Cd3MgS2Se2 (R-3m)

This crystal was derived from Cd3ZnS2Se2 (R-3m; itself made from CdS by substitution) by replacing Zn by Mg.

VASP relaxed the cell in PBEsol, with PBE PAW potentials (Mg, S, Se, Cd), a 500 eV cutoff, Gaussian smearing of 0.1 eV. That geometry also served for the hybrid HSE06 (VASP) and r2SCAN (VASP). A copy was also relaxed with the machine-learned potential MACE-MPA-0.

Computing times, on virtual CPUs of a shared Intel Xeon server
Method | k-points | One run
PBEsol (VASP) | 11×11×11 | 2.6 min on 4 CPUs
r2SCAN (VASP) | 11×11×11 | 6.5 min on 6 CPUs
HSE06 (VASP) | 6×6×6 | 65 min on 16 CPUs
MACE-MPA-0 | n/a | under 1 s on 1 CPU
One run is the wall time to compute the 8-atom cell from scratch, at fixed geometry with those k-points, plus any analysis of its bands, orbitals and charges, which differs between methods.

The formation energy's elemental references include the S8 molecule.

The crystal is trigonal (R-3m). Its primitive cell in POSCAR format:
Cd3MgS2Se2
1.0
1.9389 3.3583 0
-1.9389 3.3583 0
0 -2.2388 12.6336
S Mg Se Cd
2 1 2 3
Direct
0.626 0.626 0.8779
0.374 0.374 0.1221
0.5 0.5 0.5
0.8744 0.8744 0.6231
0.1256 0.1256 0.3769
0 0 0
0.2519 0.2519 0.7558
0.7481 0.7481 0.2442

Mg has 6 Se at 2.73 Å.

Property | Method and value
Band gap (eV) | PBEsol gives 0.19, HSE06 gives 1.18, r2SCAN gives 0.77
Formation energy (eV/atom) | PBEsol gives −0.689, MACE-MPA-0 gives −0.674
Volume per atom (Å³) | PBEsol gives 20.57, MACE-MPA-0 gives 21.58
Bulk modulus (GPa) | MACE-MPA-0 gives 65
Harmonic-mean electron mass (m_e) | r2SCAN gives 0.239
Harmonic-mean hole mass (m_e) | r2SCAN gives 0.56

At 0 K, MACE-MPA-0 finds no imaginary vibration in a supercell of 32 atoms.